Relaxed structures: La5As4Bi

A uniaxial stress strained La5As4Bi along [110]. Positive strain is tensile. Indices refer to the conventional cell of the ordered crystal (I4/mmm). On the cubic axes of the simpler crystal in which As and Bi aren't told apart, [110] is of the type <100>. The atoms and the rest of the lattice relaxed, so that the only stress is the imposed one.

La5As4Bi (I4/mmm), relaxed in PBEsol (VASP):
{"group": "I4/mmm", "cell": {"a": 4.392, "c": 30.963}, "sites": [["As", "4e", 0, 0, 0.1013], ["As", "4e", 0, 0, 0.2985], ["Bi", "2b", 0, 0, 0.5], ["La", "2a", 0, 0, 0], ["La", "4e", 0, 0, 0.2005], ["La", "4e", 0, 0, 0.3954]]}

La5As4Bi (I4/mmm), relaxed in revTPSS (VASP):
{"group": "I4/mmm", "cell": {"a": 4.425, "c": 31.2}, "sites": [["As", "4e", 0, 0, 0.1013], ["As", "4e", 0, 0, 0.2986], ["Bi", "2b", 0, 0, 0.5], ["La", "2a", 0, 0, 0], ["La", "4e", 0, 0, 0.2004], ["La", "4e", 0, 0, 0.3954]]}

La5As4Bi (I4/mmm), -1% uniaxial strain along [110], relaxed in r2SCAN (VASP):
{"group": "Fmmm", "cell": {"a": 6.238, "b": 6.309, "c": 31.456}, "sites": [["As", "8i", 0, 0, 0.1017], ["As", "8i", 0, 0, 0.2986], ["Bi", "4b", 0, 0, 0.5], ["La", "4a", 0, 0, 0], ["La", "8i", 0, 0, 0.2006], ["La", "8i", 0, 0, 0.3953]]}

La5As4Bi (I4/mmm), -2% uniaxial strain along [110], relaxed in r2SCAN (VASP):
{"group": "Fmmm", "cell": {"a": 6.175, "b": 6.317, "c": 31.499}, "sites": [["As", "8i", 0, 0, 0.1017], ["As", "8i", 0, 0, 0.2986], ["Bi", "4b", 0, 0, 0.5], ["La", "4a", 0, 0, 0], ["La", "8i", 0, 0, 0.2006], ["La", "8i", 0, 0, 0.3953]]}

La5As4Bi (I4/mmm), -2% uniaxial strain along [110], relaxed in PBEsol (VASP):
{"group": "Fmmm", "cell": {"a": 6.087, "b": 6.225, "c": 31.031}, "sites": [["As", "8i", 0, 0, 0.1012], ["As", "8i", 0, 0, 0.2986], ["Bi", "4b", 0, 0, 0.5], ["La", "4a", 0, 0, 0], ["La", "8i", 0, 0, 0.2005], ["La", "8i", 0, 0, 0.3954]]}

La5As4Bi (I4/mmm), -3% uniaxial strain along [110], relaxed in r2SCAN (VASP):
{"group": "Fmmm", "cell": {"a": 6.112, "b": 6.326, "c": 31.543}, "sites": [["As", "8i", 0, 0, 0.1016], ["As", "8i", 0, 0, 0.2986], ["Bi", "4b", 0, 0, 0.5], ["La", "4a", 0, 0, 0], ["La", "8i", 0, 0, 0.2006], ["La", "8i", 0, 0, 0.3954]]}

La5As4Bi (I4/mmm), -3% uniaxial strain along [110], relaxed in PBEsol (VASP):
{"group": "Fmmm", "cell": {"a": 6.025, "b": 6.232, "c": 31.065}, "sites": [["As", "8i", 0, 0, 0.1012], ["As", "8i", 0, 0, 0.2986], ["Bi", "4b", 0, 0, 0.5], ["La", "4a", 0, 0, 0], ["La", "8i", 0, 0, 0.2005], ["La", "8i", 0, 0, 0.3955]]}

La5As4Bi (I4/mmm), -3% uniaxial strain along [110], relaxed in revTPSS (VASP):
{"group": "Fmmm", "cell": {"a": 6.07, "b": 6.277, "c": 31.296}, "sites": [["As", "8i", 0, 0, 0.1011], ["As", "8i", 0, 0, 0.2986], ["Bi", "4b", 0, 0, 0.5], ["La", "4a", 0, 0, 0], ["La", "8i", 0, 0, 0.2005], ["La", "8i", 0, 0, 0.3955]]}

La5As4Bi (I4/mmm), -3% uniaxial strain along [110], other dimensions held, relaxed in r2SCAN (VASP):
{"group": "Fmmm", "cell": {"a": 6.112, "b": 6.301, "c": 31.414}, "sites": [["As", "8i", 0, 0, 0.1015], ["As", "8i", 0, 0, 0.2986], ["Bi", "4b", 0, 0, 0.5], ["La", "4a", 0, 0, 0], ["La", "8i", 0, 0, 0.2006], ["La", "8i", 0, 0, 0.3954]]}

La5As4Bi (I4/mmm), -3% uniaxial strain along [110], other dimensions held, relaxed in PBEsol (VASP):
{"group": "Fmmm", "cell": {"a": 6.025, "b": 6.211, "c": 30.963}, "sites": [["As", "8i", 0, 0, 0.1011], ["As", "8i", 0, 0, 0.2986], ["Bi", "4b", 0, 0, 0.5], ["La", "4a", 0, 0, 0], ["La", "8i", 0, 0, 0.2005], ["La", "8i", 0, 0, 0.3955]]}
